Relaxed structures: CaAgSeCl

Biaxial strain was applied to CaAgSeCl in the (0001) plane. Positive strain is tensile. Indices refer to the conventional cell of the ordered crystal (R-3m). The atoms and the rest of the lattice relaxed, so that the only stress is the imposed one.

CaAgSeCl (R-3m), relaxed in LDA (VASP):
{"group": "R-3m", "cell": {"a": 4.204, "c": 35.364}, "sites": [["Ag", "6c", 0, 0, 0.1891], ["Ca", "6c", 0, 0, 0.4015], ["Cl", "6c", 0, 0, 0.2998], ["Se", "6c", 0, 0, 0.1131]]}

CaAgSeCl (R-3m), relaxed in optB88-vdW (SIESTA) (doubtful: it relaxed to a cell whose proportions differ from the given one's by over 8%):
{"group": "R-3m", "cell": {"a": 4.352, "c": 35.201}, "sites": [["Ag", "6c", 0, 0, 0.1888], ["Ca", "6c", 0, 0, 0.3983], ["Cl", "6c", 0, 0, 0.3022], ["Se", "6c", 0, 0, 0.1101]]}

CaAgSeCl (R-3m), -1.5% biaxial strain in the (0001) plane, relaxed in HSE06+D3 (VASP):
{"group": "R-3m", "cell": {"a": 4.208, "c": 38.352}, "sites": [["Ag", "6c", 0, 0, 0.1875], ["Ca", "6c", 0, 0, 0.4053], ["Cl", "6c", 0, 0, 0.2957], ["Se", "6c", 0, 0, 0.1152]]}

CaAgSeCl (R-3m), -1.5% biaxial strain in the (0001) plane, relaxed in rVV10 (our DFT code):
{"group": "R-3m", "cell": {"a": 4.276, "c": 37.434}, "sites": [["Ag", "6c", 0, 0, 0.188], ["Ca", "6c", 0, 0, 0.4013], ["Cl", "6c", 0, 0, 0.2995], ["Se", "6c", 0, 0, 0.1121]]}

CaAgSeCl (R-3m), -1.5% biaxial strain in the (0001) plane, relaxed in r2SCAN+D3(BJ) (our DFT code):
{"group": "R-3m", "cell": {"a": 4.198, "c": 37.742}, "sites": [["Ag", "6c", 0, 0, 0.1873], ["Ca", "6c", 0, 0, 0.4036], ["Cl", "6c", 0, 0, 0.2978], ["Se", "6c", 0, 0, 0.1139]]}

CaAgSeCl (R-3m), -1.5% biaxial strain in the (0001) plane, relaxed in optB88-vdW (SIESTA):
{"group": "R-3m", "cell": {"a": 4.285, "c": 36.36}, "sites": [["Ag", "6c", 0, 0, 0.1881], ["Ca", "6c", 0, 0, 0.4002], ["Cl", "6c", 0, 0, 0.301], ["Se", "6c", 0, 0, 0.1111]]}

CaAgSeCl (R-3m), +1.5% biaxial strain in the (0001) plane, relaxed in HSE06+D3 (VASP):
{"group": "R-3m", "cell": {"a": 4.336, "c": 36.637}, "sites": [["Ag", "6c", 0, 0, 0.1887], ["Ca", "6c", 0, 0, 0.4032], ["Cl", "6c", 0, 0, 0.2972], ["Se", "6c", 0, 0, 0.1141]]}

CaAgSeCl (R-3m), +1.5% biaxial strain in the (0001) plane, relaxed in rVV10 (our DFT code):
{"group": "R-3m", "cell": {"a": 4.406, "c": 35.377}, "sites": [["Ag", "6c", 0, 0, 0.1893], ["Ca", "6c", 0, 0, 0.3983], ["Cl", "6c", 0, 0, 0.3016], ["Se", "6c", 0, 0, 0.1105]]}

CaAgSeCl (R-3m), +1.5% biaxial strain in the (0001) plane, relaxed in r2SCAN+D3(BJ) (our DFT code):
{"group": "R-3m", "cell": {"a": 4.326, "c": 35.833}, "sites": [["Ag", "6c", 0, 0, 0.1887], ["Ca", "6c", 0, 0, 0.401], ["Cl", "6c", 0, 0, 0.2996], ["Se", "6c", 0, 0, 0.1125]]}

CaAgSeCl (R-3m), +1.5% biaxial strain in the (0001) plane, relaxed in optB88-vdW (SIESTA) (doubtful: it relaxed to a cell whose proportions differ from the given one's by over 8%):
{"group": "R-3m", "cell": {"a": 4.416, "c": 34.285}, "sites": [["Ag", "6c", 0, 0, 0.1895], ["Ca", "6c", 0, 0, 0.3968], ["Cl", "6c", 0, 0, 0.303], ["Se", "6c", 0, 0, 0.1092]]}

CaAgSeCl (R-3m), +3% biaxial strain in the (0001) plane, relaxed in HSE06+D3 (VASP):
{"group": "R-3m", "cell": {"a": 4.401, "c": 35.408}, "sites": [["Ag", "6c", 0, 0, 0.1895], ["Ca", "6c", 0, 0, 0.4009], ["Cl", "6c", 0, 0, 0.2992], ["Se", "6c", 0, 0, 0.1128]]}

CaAgSeCl (R-3m), +3% biaxial strain in the (0001) plane, relaxed in rVV10 (our DFT code):
{"group": "R-3m", "cell": {"a": 4.471, "c": 34.383}, "sites": [["Ag", "6c", 0, 0, 0.1901], ["Ca", "6c", 0, 0, 0.3966], ["Cl", "6c", 0, 0, 0.3027], ["Se", "6c", 0, 0, 0.1095]]}

CaAgSeCl (R-3m), +3% biaxial strain in the (0001) plane, relaxed in r2SCAN+D3(BJ) (our DFT code):
{"group": "R-3m", "cell": {"a": 4.39, "c": 34.653}, "sites": [["Ag", "6c", 0, 0, 0.1897], ["Ca", "6c", 0, 0, 0.3988], ["Cl", "6c", 0, 0, 0.3012], ["Se", "6c", 0, 0, 0.1113]]}

CaAgSeCl (R-3m), +3% biaxial strain in the (0001) plane, relaxed in LDA (VASP):
{"group": "R-3m", "cell": {"a": 4.33, "c": 33.166}, "sites": [["Ag", "6c", 0, 0, 0.1911], ["Ca", "6c", 0, 0, 0.3975], ["Cl", "6c", 0, 0, 0.3026], ["Se", "6c", 0, 0, 0.111]]}

CaAgSeCl (R-3m), +3% biaxial strain in the (0001) plane, relaxed in optB88-vdW (SIESTA):
{"group": "R-3m", "cell": {"a": 4.481, "c": 33.521}, "sites": [["Ag", "6c", 0, 0, 0.1902], ["Ca", "6c", 0, 0, 0.3959], ["Cl", "6c", 0, 0, 0.3034], ["Se", "6c", 0, 0, 0.1085]]}

CaAgSeCl (R-3m), +3% biaxial strain in the (0001) plane, other dimensions held, relaxed in HSE06+D3 (VASP):
{"group": "R-3m", "cell": {"a": 4.401, "c": 37.565}, "sites": [["Ag", "6c", 0, 0, 0.1883], ["Ca", "6c", 0, 0, 0.4059], ["Cl", "6c", 0, 0, 0.2937], ["Se", "6c", 0, 0, 0.1155]]}

CaAgSeCl (R-3m), +3% biaxial strain in the (0001) plane, other dimensions held, relaxed in rVV10 (our DFT code):
{"group": "R-3m", "cell": {"a": 4.471, "c": 36.456}, "sites": [["Ag", "6c", 0, 0, 0.1887], ["Ca", "6c", 0, 0, 0.4008], ["Cl", "6c", 0, 0, 0.2989], ["Se", "6c", 0, 0, 0.1119]]}

CaAgSeCl (R-3m), +3% biaxial strain in the (0001) plane, other dimensions held, relaxed in r2SCAN+D3(BJ) (our DFT code):
{"group": "R-3m", "cell": {"a": 4.39, "c": 36.86}, "sites": [["Ag", "6c", 0, 0, 0.1881], ["Ca", "6c", 0, 0, 0.4037], ["Cl", "6c", 0, 0, 0.2963], ["Se", "6c", 0, 0, 0.1141]]}

CaAgSeCl (R-3m), +3% biaxial strain in the (0001) plane, other dimensions held, relaxed in optB88-vdW (SIESTA) (doubtful: it relaxed to a cell whose proportions differ from the given one's by over 8%):
{"group": "R-3m", "cell": {"a": 4.481, "c": 35.238}, "sites": [["Ag", "6c", 0, 0, 0.1887], ["Ca", "6c", 0, 0, 0.3986], ["Cl", "6c", 0, 0, 0.3012], ["Se", "6c", 0, 0, 0.1102]]}
